Computed properties of Sr2YCu3O6 (P4/mmm)

The starting structure is a calculated one from the Alexandria database (agm002177356).

Structure relaxed by r2SCAN in our DFT code. Also run on that structure: the hybrid HSE06 (our DFT code). Relaxed separately: PBEsol (our DFT code) and the machine-learned potential MACE-MPA-0.

Computing times, on virtual CPUs of a shared AMD EPYC server
Method | k-points | One run
r2SCAN (our DFT code) | 8×8×3 | 47 s on 1 CPU
r2SCAN (VASP) | 8×8×3 | not given
PBEsol (our DFT code) | 8×8×3 | 33 s on 1 CPU
r2SCAN+D3(BJ)-ATM (our DFT code) | 8×8×3 | 34 s on 1 CPU
HSE06 (our DFT code) | 8×8×3 | 40 s on 6 CPUs
MACE-MPA-0 | n/a | under 1 s on 1 CPU
PBEsol+DMFT (w2dynamics) | 10×10×4 | not given
One run is the wall time to compute the 12-atom cell from scratch, at fixed geometry with those k-points, plus any analysis of its bands, orbitals and charges, which differs between methods. DMFT's k-points and times are for primitive cells, which can have fewer atoms, and one run covers its bands and all the iterations of its loop.

HSE06 tends to make a metal's bands too wide and its moments too large, so a GGA is often nearer to measurement. The density of states is a broadened average over interpolated bands, and can be 20% or more from the value at the Fermi level itself.

The crystal is tetragonal (P4/mmm). Its primitive cell in extended XYZ format, in Å:
12
Lattice="3.7803 0 0 0 3.7803 0 0 0 11.5092" pbc="T T T"
O 1.89 1.89 3.959
O 1.89 1.89 7.55
O 0 1.89 1.456
O 0 1.89 10.053
O 1.89 0 1.456
O 1.89 0 10.053
Cu 1.89 1.89 5.755
Cu 1.89 1.89 1.642
Cu 1.89 1.89 9.867
Sr 0 0 3.477
Sr 0 0 8.032
Y 0 0 0

Formation energy (eV/atom): r2SCAN gives −2.127, PBEsol gives −1.969, MACE-MPA-0 gives −2.032
Volume per atom (Å³): r2SCAN gives 13.71, PBEsol gives 13.49, MACE-MPA-0 gives 14.26
Bulk modulus (GPa): PBEsol gives 119, MACE-MPA-0 gives 96
Density of states within 0.4 eV of E_F (states/eV per atom): r2SCAN gives 0.18, HSE06 gives 0.10, PBEsol gives 0.27
Shear modulus (GPa): PBEsol gives 46, MACE-MPA-0 gives 29
Debye temperature from elasticity (K): PBEsol gives 400, MACE-MPA-0 gives 322

It has no band gap in r2SCAN, and the states at the Fermi level are mainly Cu d and O p. It has none in HSE06 either. Dynamical mean-field theory (PBEsol+DMFT in w2dynamics; U = 9.4 eV and J = 0.98 eV on Cu d; a static U of 8 eV on O p) describes the paramagnet at 600 K. Such results depend on U and J, and a gap is typically 0.6 eV off. The paramagnet is an insulator, whose states are 68% Cu d just below the gap and 76% just above. It has a gap of about 0.7 eV and unscreened d moments of up to 0.8 μB.

At 0 K, PBEsol finds no imaginary vibration at the zone centre, though MACE-MPA-0 finds it unstable, with imaginary vibration in a supercell of 48 atoms (down to 52i cm⁻¹).